Relaxed structures: Pt5B2

One point defect at a time was put into Pt5B2: B vacancy; B interstitial; Pt interstitial. The perfect cell has 28 atoms. Its lattice was held, and the atoms relaxed.

Pt5B2 (P-1), relaxed in r2SCAN:
{"group": "P-1", "cell": {"a": 4.795, "b": 5.871, "c": 7.261, "alpha": 102.46, "beta": 109.28, "gamma": 90.0}, "sites": [["B", "2i", 0.1118, 0.7097, 0.7058], ["B", "2i", 0.4064, 0.7901, 0.2943], ["Pt", "2i", 0.0754, 0.7499, 0.0001], ["Pt", "2i", 0.0802, 0.6495, 0.3943], ["Pt", "2i", 0.3072, 0.0554, 0.8167], ["Pt", "2i", 0.3144, 0.1495, 0.3941], ["Pt", "2i", 0.4907, 0.4445, 0.1833]]}

Pt5B2 (P-1), relaxed in PBEsol:
{"group": "P-1", "cell": {"a": 4.764, "b": 5.842, "c": 7.23, "alpha": 102.7, "beta": 109.24, "gamma": 90.0}, "sites": [["B", "2i", 0.1115, 0.21, 0.7052], ["B", "2i", 0.406, 0.2901, 0.2947], ["Pt", "2i", 0.0759, 0.25, 0.9999], ["Pt", "2i", 0.0776, 0.1509, 0.3936], ["Pt", "2i", 0.3076, 0.5565, 0.8176], ["Pt", "2i", 0.316, 0.651, 0.3938], ["Pt", "2i", 0.4899, 0.9437, 0.1824]]}

A neutral B vacancy in Pt5B2 (P-1), 28-atom cell, relaxed in r2SCAN:
27
Lattice="-6.8535 2.3975 -0.036 1.3716 4.795 -5.7081 1.3716 -4.795 -5.7081" pbc="T T T"
Pt -4.449 2.037 -9.946
B -2.5 1.151 -9.817
Pt -0.449 0.548 -9.464
Pt 0.67 -1.873 -8.257
Pt 0.746 2.883 -8.227
Pt -2.26 1.882 -7.763
B -0.241 1.213 -7.382
Pt -5.116 2.841 -7.168
B -3.186 -1.14 -6.944
Pt -1.152 -0.554 -6.554
Pt -1.19 4.257 -6.614
Pt -4.144 0.538 -6.121
Pt -4.083 5.219 -6.059
Pt 0.084 -2.889 -5.361
Pt 0.028 1.929 -5.397
Pt -3.006 2.884 -4.961
Pt -3.017 -1.814 -4.87
B -0.99 3.558 -4.581
B -0.944 -1.267 -4.5
Pt 1.031 -0.38 -4.301
B -3.882 1.101 -4.089
Pt -1.817 0.548 -3.699
Pt -4.813 4.287 -3.23
Pt -4.758 -0.487 -3.062
Pt -3.675 1.851 -2.013
B -1.615 1.243 -1.632
Pt -6.497 2.755 -1.428

A neutral B vacancy in Pt5B2 (P-1), 28-atom cell, relaxed in PBEsol:
27
Lattice="-6.826 2.3822 -0.0215 1.378 4.7644 -5.6768 1.378 -4.7644 -5.6768" pbc="T T T"
Pt -4.413 2.019 -9.893
B -2.468 1.151 -9.751
Pt -0.425 0.559 -9.411
Pt 0.689 -1.853 -8.209
Pt 0.764 2.863 -8.165
Pt -2.248 1.858 -7.695
B -0.225 1.199 -7.337
Pt -5.068 2.822 -7.107
B -3.152 -1.129 -6.899
Pt -1.182 4.225 -6.584
Pt -1.122 -0.56 -6.514
Pt -4.132 0.525 -6.078
Pt -4.046 5.189 -6.028
Pt 0.045 1.913 -5.361
Pt 0.1 -2.87 -5.32
Pt -2.991 2.869 -4.926
Pt -3.001 -1.791 -4.83
B -0.982 3.538 -4.556
B -0.935 -1.26 -4.463
Pt -5.789 1.997 -4.286
B -3.852 1.086 -4.06
Pt -1.791 0.555 -3.679
Pt -4.794 4.264 -3.209
Pt -4.733 -0.497 -3.029
Pt -3.656 1.845 -2.001
B -1.608 1.239 -1.617
Pt -6.469 2.741 -1.406

A neutral B interstitial in Pt5B2 (P-1), 28-atom cell, relaxed in r2SCAN:
29
Lattice="-6.8535 2.3975 -0.036 1.3716 4.795 -5.7081 1.3716 -4.795 -5.7081" pbc="T T T"
Pt 2.37 -0.339 -10.029
B -2.504 1.304 -9.71
Pt -0.487 0.593 -9.516
Pt 0.721 -1.794 -8.29
Pt 0.677 2.821 -8.285
Pt -2.294 1.867 -7.682
B -0.273 1.109 -7.473
Pt 1.694 0.412 -7.054
B -3.243 -1.09 -6.935
B -3.215 3.645 -6.933
Pt -1.163 -0.61 -6.624
Pt -1.211 4.425 -6.581
B 0.827 3.617 -6.285
Pt -4.217 0.521 -6.057
Pt -4.049 5.386 -6.01
Pt -0.142 1.888 -5.472
Pt 0.05 -2.783 -5.357
Pt -3.038 2.955 -4.903
Pt -3.016 -1.714 -4.848
B -0.959 -1.116 -4.54
B -1.043 3.571 -4.527
Pt 0.985 -0.286 -4.245
B -3.923 1.155 -4.091
Pt -1.873 0.619 -3.665
Pt -4.891 -0.466 -3.171
Pt -4.843 4.403 -3.22
Pt -3.78 1.926 -2.08
Pt 0.245 0.497 -1.555
B -1.745 1.498 -1.647

A neutral B interstitial in Pt5B2 (P-1), 28-atom cell, relaxed in PBEsol:
29
Lattice="-6.826 2.3822 -0.0215 1.378 4.7644 -5.6768 1.378 -4.7644 -5.6768" pbc="T T T"
Pt 2.389 -0.326 -9.945
B -2.464 1.295 -9.65
Pt -0.455 0.599 -9.47
Pt 0.738 -1.78 -8.245
Pt 0.694 2.811 -8.236
Pt -2.274 1.846 -7.62
B -0.261 1.107 -7.428
Pt 1.696 0.416 -7.012
B -3.214 -1.08 -6.896
B -3.193 3.617 -6.873
Pt -1.139 -0.621 -6.592
Pt -1.199 4.392 -6.561
B 0.809 3.596 -6.228
Pt -4.19 0.522 -6.025
Pt -4.036 5.352 -5.968
Pt -0.14 1.853 -5.426
Pt 0.076 -2.774 -5.32
Pt -3.011 2.946 -4.85
Pt -3 -1.696 -4.816
B -0.948 -1.116 -4.515
B -1.004 3.562 -4.519
Pt 0.995 -0.297 -4.221
B -3.886 1.144 -4.066
Pt -1.854 0.613 -3.638
Pt -4.83 4.376 -3.206
Pt -4.862 -0.456 -3.137
Pt -3.769 1.911 -2.059
B -1.736 1.492 -1.632
Pt 0.249 0.491 -1.543

A neutral Pt interstitial in Pt5B2 (P-1), 28-atom cell, relaxed in r2SCAN (doubtful: the result may have an error that comes from the set-up or the analysis):
29
Lattice="-6.8535 2.3975 -0.036 1.3716 4.795 -5.7081 1.3716 -4.795 -5.7081" pbc="T T T"
Pt -0.63 1.162 -11.382
B -2.392 1.23 -9.959
Pt 2.37 -0.226 -9.89
Pt -0.706 0.035 -9.004
Pt 0.764 2.6 -8.589
Pt 0.834 -2.194 -8.256
Pt -2.158 2.163 -7.973
Pt 1.511 0.293 -7.295
B -0.35 1.354 -7.246
B -3.21 -1.16 -7.067
B -3.439 3.443 -6.842
Pt -0.585 3.918 -6.569
Pt -1.267 -0.522 -6.402
Pt -3.913 0.739 -6.324
Pt -4.482 5.034 -6.017
Pt 0.514 -2.707 -5.507
Pt -0.043 1.612 -5.217
Pt -2.721 2.814 -5.026
Pt -3.446 -1.532 -4.935
B -1.279 -1.823 -4.755
B -0.783 3.524 -4.476
B -3.646 0.978 -4.254
Pt -5.527 1.988 -4.256
Pt -1.785 0.197 -3.57
Pt -4.849 4.495 -3.289
Pt -4.786 -0.233 -2.909
Pt -3.348 2.197 -2.4
Pt -6.337 2.536 -1.652
B -1.607 1.084 -1.559

A neutral Pt interstitial in Pt5B2 (P-1), 28-atom cell, relaxed in PBEsol (doubtful: the result may have an error that comes from the set-up or the analysis):
29
Lattice="-6.826 2.3822 -0.0215 1.378 4.7644 -5.6768 1.378 -4.7644 -5.6768" pbc="T T T"
B -2.372 1.225 -9.861
Pt -4.419 2.196 -9.637
Pt -0.725 0.118 -8.892
Pt 0.827 2.474 -8.57
Pt 0.842 -2.133 -8.15
Pt -2.07 2.312 -7.926
B -3.151 -1.179 -7.083
Pt 1.412 0.27 -7.067
B -0.37 1.43 -7.093
B -3.508 3.45 -6.859
Pt -3.751 0.755 -6.363
Pt -0.36 3.881 -6.429
Pt -1.243 -0.572 -6.319
Pt -4.543 5.046 -5.984
Pt -2.002 5.834 -5.692
Pt 0.553 -2.777 -5.48
Pt -3.511 -1.583 -5.008
Pt -0.185 1.584 -5.036
Pt -2.702 2.923 -5.032
B -1.31 -1.927 -4.738
Pt -5.472 1.931 -4.361
B -0.776 3.598 -4.37
B -3.54 1.046 -4.307
Pt -1.842 0.038 -3.515
Pt -4.831 4.407 -3.324
Pt -4.713 -0.141 -2.898
Pt -3.273 2.175 -2.428
Pt -6.281 2.505 -1.805
B -1.595 1.045 -1.587
